Computed properties of Ca2AgAuAs2 (Amm2)

This crystal was built from Ca2AgAuAs2 (P-6m2) by rearranging the Ag and Au atoms into a pattern of space group Amm2.

We optimised the atoms and lattice with plane-wave r2SCAN in VASP, keeping the symmetry. For comparison we relaxed it with PBEsol (VASP) and the machine-learned potential PET-OMAD-S.

Computing times, on virtual CPUs of a shared Intel Xeon server
Method | k-points | One run
r2SCAN (VASP) | 4×5×5 | not given
r2SCAN (GPAW) | 4×5×5 | 2.1 h on 8 CPUs
PBEsol (VASP) | 4×5×5 | not given
MS1 (VASP) | 4×5×5 | not given
HSE06 (VASP) | 3×3×3 | not given
PET-OMAD-S | n/a | under 1 s on 1 CPU
One run is the wall time to compute the 24-atom cell from scratch, at fixed geometry with those k-points, plus any analysis of its bands, orbitals and charges, which differs between methods.

Formation energy (eV/atom): r2SCAN gives −0.930, PBEsol gives −0.819, PET-OMAD-S gives −0.813
Volume per atom (Å³): r2SCAN gives 22.42, PBEsol gives 21.76, PET-OMAD-S gives 21.71

It has no band gap in r2SCAN.

At 0 K, PET-OMAD-S finds it unstable, with imaginary vibration at the zone centre (down to 33i cm⁻¹). In r2SCAN another ordering, of space group P-6m2, lies 3 meV/atom lower.

Orthorhombic, Amm2 (No. 38), with a = 7.906 Å, b = 8.863 Å, c = 15.355 Å
Ca 4c (0.248, 0, 0.0013), 4c (0.248, 0, 0.5015), 8f (0.251, 0.250, 0.2486)
As 4d (0, 0.250, 0.4165), 2a (0, 0, 0.6670), 2a (0, 0, 0.1671), 2b (1/2, 0, 0.8333), 2b (1/2, 0, 0.3336), 4e (1/2, 0.250, 0.0830)
Ag 4e (1/2, 0.250, 0.4164), 2b (1/2, 0, 0.6668), 2a (0, 0, 0.3334)
Au 2b (1/2, 0, 0.1666), 2a (0, 0, 0.8337), 4d (0, 0.250, 0.0832)